Relaxed structures: W3Mo5

The amount of Cr in W3Mo5 was varied, by putting it in place of one Mo atom (site 4 of 5) in cells of 32, 16 and 8 atoms. In each cell the atoms and the lattice relaxed.

W3Mo5 (Pmm2), relaxed in mBEEF (VASP):
{"group": "Pmm2", "cell": {"a": 3.13, "b": 4.43, "c": 8.87}, "sites": [["Mo", "1a", 0, 0, 0.4996], ["Mo", "1b", 0, 0.5, 0.2495], ["Mo", "1c", 0.5, 0, 0.249], ["Mo", "1d", 0.5, 0.5, 0.4994], ["Mo", "1d", 0.5, 0.5, 0.9992], ["W", "1a", 0, 0, 0.9993], ["W", "1b", 0, 0.5, 0.7494], ["W", "1c", 0.5, 0, 0.7493]]}

W3Mo5 (Pmm2), relaxed in vdW-DF (SIESTA):
{"group": "Pmm2", "cell": {"a": 3.2, "b": 4.528, "c": 9.057}, "sites": [["Mo", "1a", 0, 0, 0.4989], ["Mo", "1b", 0, 0.5, 0.2499], ["Mo", "1c", 0.5, 0, 0.2493], ["Mo", "1d", 0.5, 0.5, 0.4988], ["Mo", "1d", 0.5, 0.5, 0.9998], ["W", "1a", 0, 0, 0], ["W", "1b", 0, 0.5, 0.7491], ["W", "1c", 0.5, 0, 0.7491]]}

Cr substituting for Mo (site 4 of 5) in W3Mo5 (Pmm2), 5% Cr, relaxed in r2SCAN (our DFT code):
{"group": "Fmm2", "cell": {"a": 8.914, "b": 12.594, "c": 17.818}, "sites": [["Cr", "4a", 0, 0, 0.8744], ["Mo", "4a", 0, 0, 0.1245], ["Mo", "4a", 0, 0, 0.375], ["Mo", "4a", 0, 0, 0.6243], ["Mo", "8b", 0.25, 0.25, 0.4995], ["Mo", "8c", 0, 0.1238, 0.9986], ["Mo", "8c", 0, 0.1252, 0.4996], ["Mo", "8c", 0, 0.2489, 0.875], ["Mo", "8c", 0, 0.25, 0.6245], ["Mo", "8d", 0.2484, 0, 0.9991], ["Mo", "16e", 0.25, 0.125, 0.1245], ["W", "8b", 0.25, 0.25, 0.2498], ["W", "8c", 0, 0.1239, 0.7509], ["W", "8c", 0, 0.1252, 0.2499], ["W", "8d", 0.2489, 0, 0.7501], ["W", "16e", 0.2475, 0.124, 0.875]]}

Cr substituting for Mo (site 4 of 5) in W3Mo5 (Pmm2), 5% Cr, relaxed in PBEsol (our DFT code):
{"group": "Fmm2", "cell": {"a": 8.858, "b": 12.513, "c": 17.731}, "sites": [["Cr", "4a", 0, 0, 0.8746], ["Mo", "4a", 0, 0, 0.1243], ["Mo", "4a", 0, 0, 0.3751], ["Mo", "4a", 0, 0, 0.6243], ["Mo", "8b", 0.25, 0.25, 0.4995], ["Mo", "8c", 0, 0.1239, 0.9987], ["Mo", "8c", 0, 0.1252, 0.4997], ["Mo", "8c", 0, 0.249, 0.8751], ["Mo", "8c", 0, 0.25, 0.6243], ["Mo", "8d", 0.2484, 0, 0.9991], ["Mo", "16e", 0.25, 0.125, 0.1243], ["W", "8b", 0.25, 0.25, 0.2498], ["W", "8c", 0, 0.124, 0.7508], ["W", "8c", 0, 0.1251, 0.2498], ["W", "8d", 0.249, 0, 0.75], ["W", "16e", 0.2475, 0.124, 0.8751]]}

Cr substituting for Mo (site 4 of 5) in W3Mo5 (Pmm2), 5% Cr, relaxed in HSE06 (our DFT code):
{"group": "Fmm2", "cell": {"a": 8.891, "b": 12.549, "c": 17.727}, "sites": [["Cr", "4a", 0, 0, 0.8746], ["Mo", "4a", 0, 0, 0.1242], ["Mo", "4a", 0, 0, 0.3752], ["Mo", "4a", 0, 0, 0.624], ["Mo", "8b", 0.25, 0.25, 0.4997], ["Mo", "8c", 0, 0.1237, 0.9985], ["Mo", "8c", 0, 0.1252, 0.4997], ["Mo", "8c", 0, 0.2489, 0.8752], ["Mo", "8c", 0, 0.25, 0.6241], ["Mo", "8d", 0.2484, 0, 0.9994], ["Mo", "16e", 0.25, 0.1251, 0.6243], ["W", "8b", 0.25, 0.25, 0.2495], ["W", "8c", 0, 0.1238, 0.751], ["W", "8c", 0, 0.1252, 0.2498], ["W", "8d", 0.249, 0, 0.7497], ["W", "16e", 0.2472, 0.1239, 0.8753]]}

Cr substituting for Mo (site 4 of 5) in W3Mo5 (Pmm2), 10% Cr, relaxed in r2SCAN (our DFT code):
16
Lattice="-3.1384 -4.4408 0 -3.1384 4.4408 0 3.1384 0 -8.8949" pbc="T T T"
Cr -1.569 -2.22 -8.885
W -0.014 -2.22 -6.692
W -1.569 -0.005 -6.678
W 1.569 0.005 -6.678
W 0.014 2.22 -6.692
Mo -1.569 -2.22 -4.435
Mo -3.138 0 -4.439
Mo 0 0 -4.439
Mo -1.569 2.22 -4.44
Mo -3.153 -2.22 -2.193
Mo -4.708 -0.011 -2.202
Mo -1.569 0.011 -2.202
Mo -3.124 2.22 -2.193
Mo -1.569 -2.22 -0.001
W -3.138 0 0
W 0 0 0

Cr substituting for Mo (site 4 of 5) in W3Mo5 (Pmm2), 10% Cr, relaxed in PBEsol (our DFT code):
16
Lattice="-3.1201 -4.4191 0 -3.1201 4.4191 0 3.1201 0 -8.8336" pbc="T T T"
Cr -1.56 -2.21 -8.827
W -0.013 -2.21 -6.644
W -1.56 -0.005 -6.631
W 1.56 0.005 -6.631
W 0.013 2.21 -6.644
Mo -1.56 -2.21 -4.401
Mo -3.12 0 -4.405
Mo 0 0 -4.405
Mo -1.56 2.21 -4.407
Mo -3.134 -2.21 -2.18
Mo -4.68 -0.01 -2.188
Mo -1.56 0.01 -2.188
Mo -3.106 2.21 -2.18
Mo -1.56 -2.21 -0.003
W -3.12 0 -0.003
W 0 0 -0.003

Cr substituting for Mo (site 4 of 5) in W3Mo5 (Pmm2), 10% Cr, relaxed in HSE06 (our DFT code):
16
Lattice="-3.1284 -4.4247 0 -3.1284 4.4247 0 3.1284 0 -8.8563" pbc="T T T"
Cr -1.564 -2.212 -8.851
W -0.015 -2.212 -6.664
W 0.015 2.212 -6.664
W -1.564 -0.003 -6.643
W 1.564 0.003 -6.643
Mo -1.564 -2.212 -4.411
Mo -3.128 0 -4.416
Mo 0 0 -4.416
Mo -1.564 2.212 -4.415
Mo -3.144 -2.212 -2.185
Mo -4.693 -0.01 -2.199
Mo -1.564 0.01 -2.199
Mo -3.112 2.212 -2.185
Mo -1.564 -2.212 -0.005
W -3.128 0 -0.004
W 0 0 -0.004

Cr substituting for Mo (site 4 of 5) in W3Mo5 (Pmm2), 20% Cr, relaxed in r2SCAN (our DFT code):
8
Lattice="3.1272 0 0 0 -4.4191 0 0 0 -8.8324" pbc="T T T"
Cr 1.564 -2.21 -8.826
W 0 -2.21 -6.679
W 1.564 0 -6.647
Mo 1.564 -2.21 -4.405
Mo 0 0 -4.409
Mo 1.564 0 -2.169
Mo 0 -2.21 -2.147
W 0 0 -0.002

Cr substituting for Mo (site 4 of 5) in W3Mo5 (Pmm2), 20% Cr, relaxed in PBEsol (our DFT code):
8
Lattice="3.1082 0 0 0 -4.3938 0 0 0 -8.7839" pbc="T T T"
Cr 1.554 -2.197 -8.78
W 0 -2.197 -6.64
W 1.554 0 -6.61
Mo 1.554 -2.197 -4.379
Mo 0 0 -4.381
Mo 1.554 0 -2.158
Mo 0 -2.197 -2.137
W 0 0 -0.005

Cr substituting for Mo (site 4 of 5) in W3Mo5 (Pmm2), 20% Cr, relaxed in mBEEF (VASP):
8
Lattice="3.1034 0 0 0 -4.3835 0 0 0 -8.7652" pbc="T T T"
Cr 1.552 -2.192 -8.754
W 0 0 -8.762
W 0 -2.192 -6.635
W 1.552 0 -6.597
Mo 1.552 -2.192 -4.374
Mo 0 0 -4.382
Mo 0 -2.192 -2.127
Mo 1.552 0 -2.148

Cr substituting for Mo (site 4 of 5) in W3Mo5 (Pmm2), 20% Cr, relaxed in HSE06 (our DFT code):
8
Lattice="3.1184 0 0 0 -4.4026 0 0 0 -8.797" pbc="T T T"
Cr 1.559 -2.201 -8.795
W 0 -2.201 -6.653
W 1.559 0 -6.612
Mo 1.559 -2.201 -4.382
Mo 0 0 -4.388
Mo 1.559 0 -2.168
Mo 0 -2.201 -2.139
W 0 0 -0.006

Cr substituting for Mo (site 4 of 5) in W3Mo5 (Pmm2), 20% Cr, relaxed in vdW-DF (SIESTA):
8
Lattice="3.1718 0 0 0 -4.4828 0 0 0 -8.9564" pbc="T T T"
Cr 1.586 -2.241 -8.949
W 0 -2.241 -6.772
W 1.586 0 -6.74
Mo 1.586 -2.241 -4.466
Mo 0 0 -4.47
Mo 0 -2.241 -2.179
Mo 1.586 0 -2.199
W 0 0 -0.004
